Relaxed structures: UFe3B2

Biaxial strain was applied to UFe3B2 in the (0001) plane. Positive strain is tensile. The atoms and the rest of the lattice relaxed, so that the only stress is the imposed one.

UFe3B2 (P6/mmm), relaxed in r2SCAN (our DFT code):
{"group": "P6/mmm", "cell": {"a": 5.071, "c": 2.807}, "sites": [["B", "2c", "1/3", "2/3", 0], ["Fe", "3g", 0, 0.5, 0.5], ["U", "1a", 0, 0, 0]]}

UFe3B2 (P6/mmm), relaxed in PBEsol+SOC (our DFT code):
{"group": "P6/mmm", "cell": {"a": 5.043, "c": 2.801}, "sites": [["B", "2c", "1/3", "2/3", 0], ["Fe", "3g", 0, 0.5, 0.5], ["U", "1a", 0, 0, 0]]}

UFe3B2 (P6/mmm), relaxed in rSCAN (VASP):
{"group": "P6/mmm", "cell": {"a": 5.069, "c": 2.808}, "sites": [["B", "2c", "1/3", "2/3", 0], ["Fe", "3g", 0, 0.5, 0.5], ["U", "1a", 0, 0, 0]]}

UFe3B2 (P6/mmm), relaxed in SCAN+rVV10 (VASP):
{"group": "P6/mmm", "cell": {"a": 5.055, "c": 2.769}, "sites": [["B", "2c", "1/3", "2/3", 0], ["Fe", "3g", 0, 0.5, 0.5], ["U", "1a", 0, 0, 0]]}

UFe3B2 (P6/mmm), relaxed in HSE06 (our DFT code):
{"group": "P6/mmm", "cell": {"a": 5.043, "c": 2.782}, "sites": [["B", "2c", "1/3", "2/3", 0], ["Fe", "3g", 0, 0.5, 0.5], ["U", "1a", 0, 0, 0]]}

UFe3B2 (P6/mmm), +1.5% biaxial strain in the (0001) plane, relaxed in r2SCAN (our DFT code):
{"group": "P6/mmm", "cell": {"a": 5.147, "c": 2.782}, "sites": [["B", "2c", "1/3", "2/3", 0], ["Fe", "3g", 0, 0.5, 0.5], ["U", "1a", 0, 0, 0]]}

UFe3B2 (P6/mmm), +1.5% biaxial strain in the (0001) plane, relaxed in PBEsol (our DFT code):
{"group": "P6/mmm", "cell": {"a": 5.12, "c": 2.768}, "sites": [["B", "2c", "1/3", "2/3", 0], ["Fe", "3g", 0, 0.5, 0.5], ["U", "1a", 0, 0, 0]]}

UFe3B2 (P6/mmm), +1.5% biaxial strain in the (0001) plane, relaxed in PBEsol+SOC (our DFT code):
{"group": "P6/mmm", "cell": {"a": 5.118, "c": 2.771}, "sites": [["B", "2c", "1/3", "2/3", 0], ["Fe", "3g", 0, 0.5, 0.5], ["U", "1a", 0, 0, 0]]}

UFe3B2 (P6/mmm), +1.5% biaxial strain in the (0001) plane, relaxed in rSCAN (VASP):
{"group": "P6/mmm", "cell": {"a": 5.145, "c": 2.783}, "sites": [["B", "2c", "1/3", "2/3", 0], ["Fe", "3g", 0, 0.5, 0.5], ["U", "1a", 0, 0, 0]]}

UFe3B2 (P6/mmm), +1.5% biaxial strain in the (0001) plane, relaxed in SCAN+rVV10 (VASP):
{"group": "P6/mmm", "cell": {"a": 5.131, "c": 2.743}, "sites": [["B", "2c", "1/3", "2/3", 0], ["Fe", "3g", 0, 0.5, 0.5], ["U", "1a", 0, 0, 0]]}

UFe3B2 (P6/mmm), +1.5% biaxial strain in the (0001) plane, relaxed in HSE06 (our DFT code):
{"group": "P6/mmm", "cell": {"a": 5.119, "c": 2.762}, "sites": [["B", "2c", "1/3", "2/3", 0], ["Fe", "3g", 0, 0.5, 0.5], ["U", "1a", 0, 0, 0]]}

UFe3B2 (P6/mmm), +3% biaxial strain in the (0001) plane, relaxed in r2SCAN (our DFT code):
{"group": "P6/mmm", "cell": {"a": 5.223, "c": 2.758}, "sites": [["B", "2c", "1/3", "2/3", 0], ["Fe", "3g", 0, 0.5, 0.5], ["U", "1a", 0, 0, 0]]}

UFe3B2 (P6/mmm), +3% biaxial strain in the (0001) plane, relaxed in PBEsol (our DFT code):
{"group": "P6/mmm", "cell": {"a": 5.196, "c": 2.741}, "sites": [["B", "2c", "1/3", "2/3", 0], ["Fe", "3g", 0, 0.5, 0.5], ["U", "1a", 0, 0, 0]]}

UFe3B2 (P6/mmm), +3% biaxial strain in the (0001) plane, relaxed in PBEsol+SOC (our DFT code):
{"group": "P6/mmm", "cell": {"a": 5.194, "c": 2.744}, "sites": [["B", "2c", "1/3", "2/3", 0], ["Fe", "3g", 0, 0.5, 0.5], ["U", "1a", 0, 0, 0]]}

UFe3B2 (P6/mmm), +3% biaxial strain in the (0001) plane, relaxed in rSCAN (VASP):
{"group": "P6/mmm", "cell": {"a": 5.221, "c": 2.759}, "sites": [["B", "2c", "1/3", "2/3", 0], ["Fe", "3g", 0, 0.5, 0.5], ["U", "1a", 0, 0, 0]]}

UFe3B2 (P6/mmm), +3% biaxial strain in the (0001) plane, relaxed in SCAN+rVV10 (VASP):
{"group": "P6/mmm", "cell": {"a": 5.207, "c": 2.723}, "sites": [["B", "2c", "1/3", "2/3", 0], ["Fe", "3g", 0, 0.5, 0.5], ["U", "1a", 0, 0, 0]]}

UFe3B2 (P6/mmm), +3% biaxial strain in the (0001) plane, relaxed in HSE06 (our DFT code):
{"group": "P6/mmm", "cell": {"a": 5.195, "c": 2.743}, "sites": [["B", "2c", "1/3", "2/3", 0], ["Fe", "3g", 0, 0.5, 0.5], ["U", "1a", 0, 0, 0]]}

UFe3B2 (P6/mmm), +4.5% biaxial strain in the (0001) plane, relaxed in r2SCAN (our DFT code):
{"group": "P6/mmm", "cell": {"a": 5.299, "c": 2.735}, "sites": [["B", "2c", "1/3", "2/3", 0], ["Fe", "3g", 0, 0.5, 0.5], ["U", "1a", 0, 0, 0]]}

UFe3B2 (P6/mmm), +4.5% biaxial strain in the (0001) plane, relaxed in PBEsol (our DFT code):
{"group": "P6/mmm", "cell": {"a": 5.272, "c": 2.713}, "sites": [["B", "2c", "1/3", "2/3", 0], ["Fe", "3g", 0, 0.5, 0.5], ["U", "1a", 0, 0, 0]]}

UFe3B2 (P6/mmm), +4.5% biaxial strain in the (0001) plane, relaxed in PBEsol+SOC (our DFT code):
{"group": "P6/mmm", "cell": {"a": 5.27, "c": 2.718}, "sites": [["B", "2c", "1/3", "2/3", 0], ["Fe", "3g", 0, 0.5, 0.5], ["U", "1a", 0, 0, 0]]}

UFe3B2 (P6/mmm), +4.5% biaxial strain in the (0001) plane, relaxed in rSCAN (VASP):
{"group": "P6/mmm", "cell": {"a": 5.297, "c": 2.736}, "sites": [["B", "2c", "1/3", "2/3", 0], ["Fe", "3g", 0, 0.5, 0.5], ["U", "1a", 0, 0, 0]]}

UFe3B2 (P6/mmm), +4.5% biaxial strain in the (0001) plane, relaxed in SCAN+rVV10 (VASP):
{"group": "P6/mmm", "cell": {"a": 5.282, "c": 2.704}, "sites": [["B", "2c", "1/3", "2/3", 0], ["Fe", "3g", 0, 0.5, 0.5], ["U", "1a", 0, 0, 0]]}

UFe3B2 (P6/mmm), +4.5% biaxial strain in the (0001) plane, relaxed in HSE06 (our DFT code):
{"group": "P6/mmm", "cell": {"a": 5.271, "c": 2.725}, "sites": [["B", "2c", "1/3", "2/3", 0], ["Fe", "3g", 0, 0.5, 0.5], ["U", "1a", 0, 0, 0]]}

UFe3B2 (P6/mmm), +4.5% biaxial strain in the (0001) plane, other dimensions held, relaxed in r2SCAN (our DFT code):
{"group": "P6/mmm", "cell": {"a": 5.299, "c": 2.807}, "sites": [["B", "2c", "1/3", "2/3", 0], ["Fe", "3g", 0, 0.5, 0.5], ["U", "1a", 0, 0, 0]]}

UFe3B2 (P6/mmm), +4.5% biaxial strain in the (0001) plane, other dimensions held, relaxed in PBEsol (our DFT code):
{"group": "P6/mmm", "cell": {"a": 5.272, "c": 2.799}, "sites": [["B", "2c", "1/3", "2/3", 0], ["Fe", "3g", 0, 0.5, 0.5], ["U", "1a", 0, 0, 0]]}

UFe3B2 (P6/mmm), +4.5% biaxial strain in the (0001) plane, other dimensions held, relaxed in PBEsol+SOC (our DFT code):
{"group": "P6/mmm", "cell": {"a": 5.27, "c": 2.801}, "sites": [["B", "2c", "1/3", "2/3", 0], ["Fe", "3g", 0, 0.5, 0.5], ["U", "1a", 0, 0, 0]]}

UFe3B2 (P6/mmm), +4.5% biaxial strain in the (0001) plane, other dimensions held, relaxed in rSCAN (VASP):
{"group": "P6/mmm", "cell": {"a": 5.297, "c": 2.808}, "sites": [["B", "2c", "1/3", "2/3", 0], ["Fe", "3g", 0, 0.5, 0.5], ["U", "1a", 0, 0, 0]]}

UFe3B2 (P6/mmm), +4.5% biaxial strain in the (0001) plane, other dimensions held, relaxed in SCAN+rVV10 (VASP):
{"group": "P6/mmm", "cell": {"a": 5.282, "c": 2.769}, "sites": [["B", "2c", "1/3", "2/3", 0], ["Fe", "3g", 0, 0.5, 0.5], ["U", "1a", 0, 0, 0]]}

UFe3B2 (P6/mmm), +4.5% biaxial strain in the (0001) plane, other dimensions held, relaxed in HSE06 (our DFT code):
{"group": "P6/mmm", "cell": {"a": 5.271, "c": 2.781}, "sites": [["B", "2c", "1/3", "2/3", 0], ["Fe", "3g", 0, 0.5, 0.5], ["U", "1a", 0, 0, 0]]}
